Relaxed structures: Pd2Te3

In Pd2Te3, every Te atom was replaced by S or Se. Each began in the structure of Pd2Te3, and the atoms and the lattice relaxed within its symmetry.

Pd2Te3 (R-3m), relaxed in r2SCAN+rVV10 (our DFT code):
{"group": "R-3m", "cell": {"a": 3.992, "c": 25.137}, "sites": [["Pd", "6c", 0, 0, 0.3992], ["Te", "3a", 0, 0, 0], ["Te", "6c", 0, 0, 0.2138]]}

Pd2Te3 (R-3m), relaxed in rVV10 (our DFT code):
{"group": "R-3m", "cell": {"a": 4.079, "c": 25.778}, "sites": [["Pd", "6c", 0, 0, 0.3991], ["Te", "3a", 0, 0, 0], ["Te", "6c", 0, 0, 0.2146]]}

Pd2Te3 (R-3m), relaxed in LDA (VASP):
{"group": "R-3m", "cell": {"a": 3.953, "c": 24.687}, "sites": [["Pd", "6c", 0, 0, 0.3991], ["Te", "3a", 0, 0, 0], ["Te", "6c", 0, 0, 0.2139]]}

Pd2Te3 (R-3m), relaxed in vdW-DF3-opt1 (Quantum ESPRESSO):
{"group": "R-3m", "cell": {"a": 4.016, "c": 25.022}, "sites": [["Pd", "6c", 0, 0, 0.3988], ["Te", "3a", 0, 0, 0], ["Te", "6c", 0, 0, 0.2132]]}

Pd2Te3 (R-3m), relaxed in optB88-vdW (CP2K):
{"group": "R-3m", "cell": {"a": 4.079, "c": 25.935}, "sites": [["Pd", "6c", 0, 0, 0.3984], ["Te", "3a", 0, 0, 0], ["Te", "6c", 0, 0, 0.2149]]}

Pd2S3 (R-3m), relaxed in r2SCAN+rVV10 (our DFT code):
{"group": "R-3m", "cell": {"a": 3.534, "c": 22.794}, "sites": [["Pd", "6c", 0, 0, 0.402], ["S", "3a", 0, 0, 0], ["S", "6c", 0, 0, 0.2124]]}

Pd2S3 (R-3m), relaxed in rVV10 (our DFT code):
{"group": "R-3m", "cell": {"a": 3.608, "c": 23.398}, "sites": [["Pd", "6c", 0, 0, 0.4018], ["S", "3a", 0, 0, 0], ["S", "6c", 0, 0, 0.2138]]}

Pd2S3 (R-3m), relaxed in LDA (VASP):
{"group": "R-3m", "cell": {"a": 3.485, "c": 22.221}, "sites": [["Pd", "6c", 0, 0, 0.4026], ["S", "3a", 0, 0, 0], ["S", "6c", 0, 0, 0.2103]]}

Pd2S3 (R-3m), relaxed in vdW-DF3-opt1 (Quantum ESPRESSO):
{"group": "R-3m", "cell": {"a": 3.536, "c": 22.631}, "sites": [["Pd", "6c", 0, 0, 0.4023], ["S", "3a", 0, 0, 0], ["S", "6c", 0, 0, 0.2111]]}

Pd2S3 (R-3m), relaxed in optB88-vdW (CP2K):
{"group": "R-3m", "cell": {"a": 3.581, "c": 23.173}, "sites": [["Pd", "6c", 0, 0, 0.4014], ["S", "3a", 0, 0, 0], ["S", "6c", 0, 0, 0.2132]]}

Pd2Se3 (R-3m), relaxed in r2SCAN+rVV10 (our DFT code):
{"group": "R-3m", "cell": {"a": 3.703, "c": 23.958}, "sites": [["Pd", "6c", 0, 0, 0.4007], ["Se", "3a", 0, 0, 0], ["Se", "6c", 0, 0, 0.2129]]}

Pd2Se3 (R-3m), relaxed in rVV10 (our DFT code):
{"group": "R-3m", "cell": {"a": 3.788, "c": 24.521}, "sites": [["Pd", "6c", 0, 0, 0.4007], ["Se", "3a", 0, 0, 0], ["Se", "6c", 0, 0, 0.2134]]}

Pd2Se3 (R-3m), held on the lattice of Pd2Te3, relaxed in r2SCAN+rVV10 (our DFT code):
{"group": "R-3m", "cell": {"a": 3.99, "c": 25.149}, "sites": [["Pd", "6c", 0, 0, 0.3935], ["Se", "3a", 0, 0, 0], ["Se", "6c", 0, 0, 0.2298]]}

Pd2Se3 (R-3m), held on the lattice of Pd2Te3, relaxed in rVV10 (our DFT code):
{"group": "R-3m", "cell": {"a": 4.079, "c": 25.776}, "sites": [["Pd", "6c", 0, 0, 0.3947], ["Se", "3a", 0, 0, 0], ["Se", "6c", 0, 0, 0.2288]]}
